Relaxed structures: GeSiO4

In GeSiO4, every Si atom was replaced by Ti or Sn. Each began in the structure of GeSiO4, and the atoms and the lattice relaxed within its symmetry.

GeSiO4 (Cmmm), relaxed in PBE (GPAW):
{"group": "Cmmm", "cell": {"a": 6.144, "b": 6.207, "c": 2.809}, "sites": [["Ge", "2a", 0, 0, 0], ["O", "4h", 0.2027, 0, 0.5], ["O", "4i", 0, 0.3148, 0], ["Si", "2c", 0, 0.5, 0.5]]}

GeTiO4 (Cmmm), relaxed in PBE (GPAW):
{"group": "Cmmm", "cell": {"a": 6.477, "b": 6.51, "c": 2.922}, "sites": [["Ge", "2a", 0, 0, 0], ["O", "4g", 0.1984, 0.5, 0], ["O", "4j", 0, 0.1905, 0.5], ["Ti", "2c", 0, 0.5, 0.5]]}

GeSnO4 (Cmmm), relaxed in PBE (GPAW):
{"group": "Cmmm", "cell": {"a": 6.524, "b": 6.637, "c": 3.077}, "sites": [["Ge", "2a", 0, 0, 0], ["O", "4g", 0.2066, 0.5, 0], ["O", "4j", 0, 0.1832, 0.5], ["Sn", "2c", 0, 0.5, 0.5]]}

GeTiO4 (Cmmm), held on the lattice of GeSiO4, relaxed in PBE (GPAW):
{"group": "Cmmm", "cell": {"a": 6.144, "b": 6.207, "c": 2.809}, "sites": [["Ge", "2a", 0, 0, 0], ["O", "4h", 0.194, 0, 0.5], ["O", "4i", 0, 0.297, 0], ["Ti", "2c", 0, 0.5, 0.5]]}
